Relaxed structures: Mn2GaGe

In Mn2GaGe, every Ga atom was replaced by Al, Cd or In. Each began in the structure of Mn2GaGe, and the atoms and the lattice relaxed within its symmetry.

Mn2GaGe (I4mm), spin-polarized, relaxed in r2SCAN+rVV10:
{"group": "I4mm", "cell": {"a": 2.855, "c": 15.275}, "sites": [["Ga", "2a", 0, 0, 0.3779], ["Ge", "2a", 0, 0, 0.2145], ["Mn", "2a", 0, 0, 0.6064], ["Mn", "2a", 0, 0, 0.9881]]}

Mn2GaGe (I4mm), spin-polarized, relaxed in HSE12s (doubtful):
{"group": "I4mm", "cell": {"a": 2.931, "c": 16.965}, "sites": [["Ga", "2a", 0, 0, 0.3704], ["Ge", "2a", 0, 0, 0.2229], ["Mn", "2a", 0, 0, 0.6127], ["Mn", "2a", 0, 0, 0.9808]]}

Mn2GaGe (I4mm), spin-polarized, relaxed in HSE06:
{"group": "I4mm", "cell": {"a": 2.887, "c": 16.482}, "sites": [["Ga", "2a", 0, 0, 0.3717], ["Ge", "2a", 0, 0, 0.2206], ["Mn", "2a", 0, 0, 0.6122], ["Mn", "2a", 0, 0, 0.9823]]}

Mn2AlGe (I4mm), relaxed in PBEsol:
{"group": "I4mm", "cell": {"a": 2.724, "c": 14.211}, "sites": [["Al", "2a", 0, 0, 0.3868], ["Ge", "2a", 0, 0, 0.2076], ["Mn", "2a", 0, 0, 0.5924], ["Mn", "2a", 0, 0, 0.9999]]}

Mn2CdGe (I4mm), relaxed in PBEsol:
{"group": "I4mm", "cell": {"a": 2.77, "c": 15.136}, "sites": [["Cd", "2a", 0, 0, 0.38], ["Ge", "2a", 0, 0, 0.2017], ["Mn", "2a", 0, 0, 0.0131], ["Mn", "2a", 0, 0, 0.5919]]}

Mn2CdGe (I4mm), relaxed in r2SCAN+rVV10 (doubtful: the cells may be in different spin or electronic states, so their differences needn't come from the stated change):
{"group": "I4mm", "cell": {"a": 2.782, "c": 15.11}, "sites": [["Cd", "2a", 0, 0, 0.3804], ["Ge", "2a", 0, 0, 0.2012], ["Mn", "2a", 0, 0, 0.0136], ["Mn", "2a", 0, 0, 0.5916]]}

Mn2CdGe (I4mm), relaxed in HSE12s (doubtful: the cells may be in different spin or electronic states, so their differences needn't come from the stated change):
{"group": "I4mm", "cell": {"a": 2.81, "c": 15.03}, "sites": [["Cd", "2a", 0, 0, 0.3821], ["Ge", "2a", 0, 0, 0.1988], ["Mn", "2a", 0, 0, 0.0156], ["Mn", "2a", 0, 0, 0.5903]]}

Mn2CdGe (I4mm), relaxed in HSE06 (doubtful: the cells may be in different spin or electronic states, so their differences needn't come from the stated change):
{"group": "I4mm", "cell": {"a": 2.807, "c": 14.999}, "sites": [["Cd", "2a", 0, 0, 0.382], ["Ge", "2a", 0, 0, 0.1993], ["Mn", "2a", 0, 0, 0.016], ["Mn", "2a", 0, 0, 0.5896]]}

Mn2InGe (I4mm), spin-polarized, relaxed in PBEsol:
{"group": "I4mm", "cell": {"a": 2.807, "c": 14.849}, "sites": [["Ge", "2a", 0, 0, 0.1999], ["In", "2a", 0, 0, 0.3816], ["Mn", "2a", 0, 0, 0.0091], ["Mn", "2a", 0, 0, 0.5962]]}

Mn2InGe (I4mm), spin-polarized, relaxed in r2SCAN+rVV10:
{"group": "I4mm", "cell": {"a": 3.054, "c": 15.119}, "sites": [["Ge", "2a", 0, 0, 0.1996], ["In", "2a", 0, 0, 0.3791], ["Mn", "2a", 0, 0, 0.0004], ["Mn", "2a", 0, 0, 0.6077]]}

Mn2InGe (I4mm), spin-polarized, relaxed in HSE12s (doubtful):
{"group": "I4mm", "cell": {"a": 3.064, "c": 17.45}, "sites": [["Ge", "2a", 0, 0, 0.2135], ["In", "2a", 0, 0, 0.3686], ["Mn", "2a", 0, 0, 0.6151], ["Mn", "2a", 0, 0, 0.9897]]}

Mn2InGe (I4mm), spin-polarized, relaxed in HSE06 (doubtful: it relaxed to a cell whose proportions differ from the given one's by over 8%):
{"group": "I4mm", "cell": {"a": 3.009, "c": 17.065}, "sites": [["Ge", "2a", 0, 0, 0.2121], ["In", "2a", 0, 0, 0.3705], ["Mn", "2a", 0, 0, 0.6125], ["Mn", "2a", 0, 0, 0.9918]]}

Mn2AlGe (I4mm), held on the lattice of Mn2GaGe, relaxed in r2SCAN (doubtful: the cells may be in different spin or electronic states, so their differences needn't come from the stated change):
{"group": "I4mm", "cell": {"a": 2.88, "c": 14.994}, "sites": [["Al", "2a", 0, 0, 0.3944], ["Ge", "2a", 0, 0, 0.2014], ["Mn", "2a", 0, 0, 0.0024], ["Mn", "2a", 0, 0, 0.5887]]}

Mn2AlGe (I4mm), held on the lattice of Mn2GaGe, relaxed in PBEsol:
{"group": "I4mm", "cell": {"a": 2.71, "c": 14.241}, "sites": [["Al", "2a", 0, 0, 0.3866], ["Ge", "2a", 0, 0, 0.2079], ["Mn", "2a", 0, 0, 0.5925], ["Mn", "2a", 0, 0, 0.9998]]}

Mn2AlGe (I4mm), held on the lattice of Mn2GaGe, relaxed in r2SCAN+rVV10 (doubtful: the cells may be in different spin or electronic states, so their differences needn't come from the stated change):
{"group": "I4mm", "cell": {"a": 2.855, "c": 15.27}, "sites": [["Al", "2a", 0, 0, 0.3953], ["Ge", "2a", 0, 0, 0.2009], ["Mn", "2a", 0, 0, 0.0024], ["Mn", "2a", 0, 0, 0.5882]]}

Mn2AlGe (I4mm), held on the lattice of Mn2GaGe, relaxed in HSE12s (doubtful: it relaxed to a cell whose proportions differ from the given one's by over 8%):
{"group": "I4mm", "cell": {"a": 2.931, "c": 16.962}, "sites": [["Al", "2a", 0, 0, 0.4274], ["Ge", "2a", 0, 0, 0.1781], ["Mn", "2a", 0, 0, 0.0035], ["Mn", "2a", 0, 0, 0.5777]]}

Mn2AlGe (I4mm), held on the lattice of Mn2GaGe, relaxed in HSE06 (doubtful: it relaxed to a cell whose proportions differ from the given one's by over 8%):
{"group": "I4mm", "cell": {"a": 2.888, "c": 16.477}, "sites": [["Al", "2a", 0, 0, 0.4199], ["Ge", "2a", 0, 0, 0.1817], ["Mn", "2a", 0, 0, 0.007], ["Mn", "2a", 0, 0, 0.5782]]}
